Relaxed structures: MgSiPAs

In MgSiPAs, a fraction x of the As atoms was replaced by Sb. Every composition used one cell of 8 atoms with 2 of these sites, and the atoms and the lattice relaxed.

MgSiPAs (Cc), relaxed in r2SCAN+D4 (our DFT code):
{"group": "Cc", "cell": {"a": 8.208, "b": 8.211, "c": 6.569, "beta": 127.85}, "sites": [["As", "4a", 0.3478, 0.3572, 0.7506], ["Mg", "4a", 0.4994, 0.3683, 0.5], ["P", "4a", 0.3865, 0.1034, 0.2498], ["Si", "4a", 0.4876, 0.1198, 0.0003]]}

MgSiPAs (Cc), relaxed in rMS-RPBEl (VASP):
{"group": "Cc", "cell": {"a": 8.301, "b": 8.303, "c": 6.635, "beta": 127.84}, "sites": [["As", "4a", 0.3467, 0.3562, 0.7507], ["Mg", "4a", 0.4999, 0.3678, 0.5], ["P", "4a", 0.3874, 0.1023, 0.2497], ["Si", "4a", 0.4872, 0.1193, 0.0003]]}

Mg2Si2P2SbAs (P1), relaxed in PBEsol (our DFT code):
8
Lattice="4.2401 -4.2433 0.0666 4.1801 4.1834 -0.0026 -4.0873 -0.0146 5.2279" pbc="T T T"
Si 4.403 0.978 0.061
Mg 4.101 -3.137 0.169
As 0.309 -1.211 1.325
P 4.159 -0.873 1.353
Mg 2.136 2.93 2.512
Si 2.288 -0.953 2.612
Sb -1.821 1.155 3.919
P 2.124 0.854 3.952

Mg2Si2P2SbAs (P1), relaxed in r2SCAN+D4 (our DFT code):
8
Lattice="4.2169 -4.2199 0.0619 4.1636 4.1667 -0.004 -4.0722 -0.0153 5.2708" pbc="T T T"
Si 4.383 0.977 0.061
Mg 4.086 -3.123 0.155
As 0.301 -1.204 1.334
P 4.138 -0.871 1.36
Mg 2.131 2.927 2.541
Si 2.272 -0.945 2.628
P 2.11 0.854 3.981
Sb -1.816 1.15 3.951

Mg2Si2P2SbAs (P1), relaxed in rMS-RPBEl (VASP):
8
Lattice="4.2678 -4.2712 0.0665 4.2098 4.2132 -0.0023 -4.1156 -0.0149 5.3128" pbc="T T T"
Si 4.436 0.98 0.065
Mg 4.132 -3.158 0.16
As 0.314 -1.228 1.346
P 4.179 -0.874 1.375
Mg 2.15 2.956 2.564
Si 2.302 -0.953 2.651
P 2.128 0.852 4.016
Sb -1.824 1.174 3.982

MgSiPSb (Cc), relaxed in PBEsol (our DFT code):
{"group": "Cc", "cell": {"a": 8.581, "b": 8.594, "c": 6.736, "beta": 126.99}, "sites": [["Mg", "4a", 0.0162, 0.1462, 0.999], ["P", "4a", 0.3825, 0.1031, 0.2512], ["Sb", "4a", 0.3468, 0.3603, 0.7493], ["Si", "4a", 0.4757, 0.108, 0.0012]]}

MgSiPSb (Cc), relaxed in rMS-RPBEl (VASP):
{"group": "Cc", "cell": {"a": 8.646, "b": 8.66, "c": 6.822, "beta": 126.78}, "sites": [["Mg", "4a", 0.0159, 0.1459, 0.9989], ["P", "4a", 0.3834, 0.1023, 0.2509], ["Sb", "4a", 0.3463, 0.3591, 0.7496], ["Si", "4a", 0.4756, 0.1073, 0.0013]]}
